Computed properties of CaPd2PSb (I4mm)

CaPd2PSb was modelled from CaPd2PAs (I4mm) by replacing As by Sb.

r2SCAN: meta-GGA DFT (our DFT code), gave the structure
PBEsol: plane-wave DFT (our DFT code), relaxed for itself

Computing times, on virtual CPUs of a shared AMD EPYC server
Method | k-points | One run
r2SCAN (our DFT code) | 10×10×10 | 83 s on 1 CPU
PBEsol (our DFT code) | 10×10×10 | 44 s on 1 CPU
r2SCAN+rVV10 (VASP) | 10×10×10 | not given
r2SCAN-L (VASP) | 10×10×10 | not given
HSE06 (our DFT code) | 8×8×8 | 75 s on 6 CPUs
HISS (our DFT code) | 8×8×8 | 83 s on 6 CPUs
One run is the wall time to compute the 5-atom cell from scratch, at fixed geometry with those k-points, plus any analysis of its bands, orbitals and charges, which differs between methods.

The formation energy's elemental references include orthorhombic P. The plasma energy is the unscreened one, from the bands' slopes on the Fermi surface, which was sampled on a fine grid of its own, and not on the k-mesh. It is not the plasmon's energy, which is shifted by transitions between bands. Among metals that have been measured, Drude fits to optical data mostly come within 10% of such values for simple and noble metals. They are up to about 40% lower for transition metals and their compounds, and lower still for strongly correlated ones. The mean over directions is a root mean square. The resistivity is only the part that phonons cause in a perfect, ordered crystal, by the Boltzmann equation with harmonic phonons and no thermal expansion. In tests, half of 74 compounds measured 1.1 to 2 times r2SCAN's value, or 1.2 to 2.1 times PBEsol's, in part from their defects. A quarter measured more, carbides often several times as much, and a few about a third less than was computed. The mean over directions is the inverse of the mean conductivity, and is near a polycrystal's value.

The crystal is tetragonal, I4mm (No. 107), with a = 4.322 Å, c = 10.512 Å. Its sites are P 2a (0, 0, 0.3714); Ca 2a (0, 0, 0.9912); Sb 2a (0, 0, 0.6140); Pd 4b (0, 1/2, 0.2647).

Formation energy (eV/atom): r2SCAN gives −0.792, PBEsol gives −0.771
Volume per atom (Å³): r2SCAN gives 19.64, PBEsol gives 19.19
Resistivity from phonons at 300 K (mean over directions), in μΩ cm: r2SCAN gives 26.8, PBEsol gives 27.5
Drude plasma energy (mean over directions), in eV: r2SCAN gives 4.82, PBEsol gives 4.79

It has no band gap in r2SCAN. It has none in HSE06 or HISS either.

At 0 K, r2SCAN finds no imaginary vibration in a supercell of 135 atoms.